Computed properties of Bi2Se2ICl (Pmn21)

This crystal was built from BiSCl (Pnma) by replacing 50% of the Cl by I in an ordered pattern, then replacing S by Se.

How was it computed?
We optimised the atoms and lattice with plane-wave r2SCAN+D3(BJ) in VASP, keeping the symmetry. We then ran the hybrid HSE06@PBE (GPAW) on the result. For comparison we relaxed it with PBE+D3(BJ) (VASP).

Computing times, on virtual CPUs of a shared server
Method | k-points | One run
r2SCAN+D3(BJ) (VASP) | 3×7×3 | not given
r2SCAN+D3(BJ) (GPAW) | 3×7×3 | 12 min on 8 CPUs
PBE+D3(BJ) (VASP) | 3×7×3 | not given
r2SCAN (GPAW) | 3×7×3 | 12 min on 8 CPUs
HSE06@PBE (GPAW) | 2×4×2 | 5.2 min on 8 CPUs
One run is the wall time to compute the 12-atom cell from scratch, at fixed geometry with those k-points, plus any analysis of its bands, orbitals and charges, which differs between methods.

Spin-orbit coupling is left out of the properties listed below, though the crystal holds Bi and I. The formation energy's elemental references include the I2 molecule. In r2SCAN+D3(BJ), the conduction edge lies off the points of symmetry and was only roughly located, which at times puts the electron mass 10% or more off.

Where are the atoms?
{"space_group": "Pmn21 (No. 31)", "abc_angstrom": [4.149, 8.668, 10.266], "angles": [90, 90, 90], "sites": [["Se", "2a", 0, 0.5852, 0.0431], ["Se", "2a", 0, 0.0689, 0.4469], ["I", "2a", 0, 0.2709, 0.8329], ["Cl", "2a", 0, 0.766, 0.6904], ["Bi", "2a", 0, 0.364, 0.3554], ["Bi", "2a", 0, 0.8814, 0.1313]]}

What does the calculation predict?
Band gap (eV): r2SCAN+D3(BJ) gives 1.79, HSE06@PBE gives 2.16, PBE+D3(BJ) gives 1.41
Formation energy (eV/atom): r2SCAN+D3(BJ) gives −0.686, PBE+D3(BJ) gives −0.636
Volume per atom (Å³): r2SCAN+D3(BJ) gives 30.76, PBE+D3(BJ) gives 29.89
Harmonic-mean electron mass (m_e): r2SCAN+D3(BJ) gives 0.352, PBE+D3(BJ) gives 0.315

In r2SCAN+D3(BJ) the gap is indirect; the valence edge is mainly Se p and I p; the conduction edge is mainly Bi p.

What is known of its stability?
At 0 K, the machine-learned potential MACE-MPA-0+D3(BJ) finds no imaginary vibration in a supercell of 24 atoms.